Relaxed structures: Ag3CuIn8

One point defect at a time was put into Ag3CuIn8: Cu-on-Ag antisite (site 1 of 3); In vacancy. The perfect cell has 24 atoms. Its lattice was held, and the atoms relaxed.

Ag3CuIn8 (P422), relaxed in r2SCAN:
{"group": "P422", "cell": {"a": 6.836, "c": 5.561}, "sites": [["Ag", "1a", 0, 0, 0], ["Ag", "1c", 0.5, 0.5, 0], ["Ag", "1d", 0.5, 0.5, 0.5], ["Cu", "1b", 0, 0, 0.5], ["In", "8p", 0.1512, 0.3374, 0.2572]]}

Ag3CuIn8 (P422), relaxed in PBEsol:
{"group": "P422", "cell": {"a": 6.778, "c": 5.505}, "sites": [["Ag", "1a", 0, 0, 0], ["Ag", "1c", 0.5, 0.5, 0], ["Ag", "1d", 0.5, 0.5, 0.5], ["Cu", "1b", 0, 0, 0.5], ["In", "8p", 0.1518, 0.3381, 0.2562]]}

A neutral Cu-on-Ag antisite (site 1 of 3) in Ag3CuIn8 (P422), 24-atom cell, relaxed in r2SCAN:
{"group": "I422", "cell": {"a": 9.668, "c": 11.121}, "sites": [["Ag", "2b", 0, 0, 0.5], ["Ag", "4c", 0, 0.5, 0], ["Ag", "4d", 0, 0.5, 0.25], ["Cu", "2a", 0, 0, 0], ["Cu", "4e", 0, 0, 0.2453], ["In", "16k", 0.0897, 0.2384, 0.877], ["In", "16k", 0.0945, 0.2428, 0.369]]}

A neutral Cu-on-Ag antisite (site 1 of 3) in Ag3CuIn8 (P422), 24-atom cell, relaxed in PBEsol:
{"group": "I422", "cell": {"a": 9.586, "c": 11.011}, "sites": [["Ag", "2b", 0, 0, 0.5], ["Ag", "4c", 0, 0.5, 0], ["Ag", "4d", 0, 0.5, 0.25], ["Cu", "2a", 0, 0, 0], ["Cu", "4e", 0, 0, 0.2445], ["In", "16k", 0.0907, 0.2399, 0.8767], ["In", "16k", 0.0934, 0.2439, 0.37]]}

A neutral In vacancy in Ag3CuIn8 (P422), 24-atom cell, relaxed in r2SCAN:
23
Lattice="6.8364 0 5.5607 0 6.8364 5.5607 0 -6.8364 5.5607" pbc="T T T"
In 2.142 1.162 3.959
In 1.06 -2.372 4.285
Ag 3.366 3.449 5.553
Ag 0.002 6.739 5.583
In 5.941 -2.434 7.034
In 2.321 -1.057 6.957
In 4.55 0.993 6.967
In 1.131 2.194 6.993
In 2.28 5.873 7.039
Ag 3.491 -3.388 8.338
Ag 3.397 3.433 8.343
Cu 6.783 -0.166 8.366
In 1.021 -2.33 9.54
In 5.873 2.275 9.495
In 4.471 -0.99 9.684
In 4.455 5.899 9.71
In 5.841 -4.544 9.841
In 2.25 1.1 9.804
Ag 6.805 0.016 11.114
Ag 3.584 3.436 11.108
In 5.715 -2.233 12.548
In 4.545 1.113 12.573
Cu 6.814 0.029 13.929

A neutral In vacancy in Ag3CuIn8 (P422), 24-atom cell, relaxed in PBEsol:
23
Lattice="6.7783 0 5.5054 0 6.7783 5.5054 0 -6.7783 5.5054" pbc="T T T"
In 2.156 1.124 3.931
In 1.053 -2.341 4.209
Ag 3.345 3.403 5.497
In 5.835 -2.374 6.933
In 2.309 -1.044 6.895
In 4.507 1.007 6.907
In 1.091 2.217 6.92
In 2.261 5.791 6.94
Ag 3.44 -3.371 8.251
Cu 6.727 -0.139 8.282
Ag 3.376 3.404 8.255
In 1.027 -2.298 9.496
In 5.813 2.269 9.455
In 4.439 -1.001 9.608
In 4.44 5.82 9.602
In 5.773 -4.492 9.714
In 2.242 1.098 9.708
Ag 6.758 0.008 11.014
Ag 3.508 3.409 11
Ag 6.778 6.73 11.039
In 5.74 -2.291 12.421
In 4.489 1.083 12.427
Cu 6.763 0.03 13.788
